MgCd2Y3Cu3 (Amm2)

MgCd2Y3Cu3 was built from MgYCu (P-62m) by replacing 66.7% of the Mg by Cd in an ordered pattern.

How was it computed?
Our DFT code relaxed the cell in r2SCAN, with our DFT code's soft PAW datasets, plane waves to 500 eV, Gaussian smearing of 0.1 eV. A copy was also relaxed with PBEsol (our DFT code) and the machine-learned potential PET-MAD-S 1.6.

Computing times, on virtual CPUs of a shared AMD EPYC server
Method | k-points | One run
r2SCAN (our DFT code) | 5×5×8 | 2.1 min on 1 CPU
PBEsol (our DFT code) | 5×5×8 | 1.8 min on 1 CPU
OFR2 (VASP) | 5×5×8 | not given
PET-MAD-S 1.6 | n/a | under 1 s on 1 CPU
One run is the wall time to compute the 9-atom cell from scratch, at fixed geometry with those k-points, plus any analysis of its bands, orbitals and charges, which differs between methods.

r2SCAN: This metal's shear constants change too much with the k-mesh or smearing to give. The density of states is a broadened average over interpolated bands, and can be 20% or more from the value at the Fermi level itself.

What does the calculation predict?
Property | Method and value
Formation energy (eV/atom) | r2SCAN gives −0.305, PBEsol gives −0.292, PET-MAD-S 1.6 gives −0.311
Volume per atom (Å³) | r2SCAN gives 20.84, PBEsol gives 20.19, PET-MAD-S 1.6 gives 20.85
Bulk modulus (GPa) | r2SCAN gives 73, PBEsol gives 76, PET-MAD-S 1.6 gives 63
Density of states within 0.4 eV of E_F (states/eV per atom) | r2SCAN gives 0.70, PBEsol gives 0.75

It has no band gap in r2SCAN.

What is known of its stability?
At 0 K, PBEsol finds no imaginary vibration at the zone centre. Its r2SCAN energy of mixing from MgYCu and CdYCu in the P-62m structure is −6 meV/atom.

Where are the atoms?
data_MgCd2Y3Cu3
_symmetry_space_group_name_H-M 'Amm2'
_symmetry_Int_Tables_number 38
_cell_length_a 3.922
_cell_length_b 12.891
_cell_length_c 7.42
_cell_angle_alpha 90
_cell_angle_beta 90
_cell_angle_gamma 90
loop_
_atom_site_label
_atom_site_fract_x
_atom_site_fract_y
_atom_site_fract_z
Cd1 0.5 0.3756 0.378
Mg1 0.5 0 0.2412
Cu1 0 0 0.0037
Cu2 0.5 0.1643 0.4983
Y1 0 0.2093 0.2046
Y2 0 0 0.5933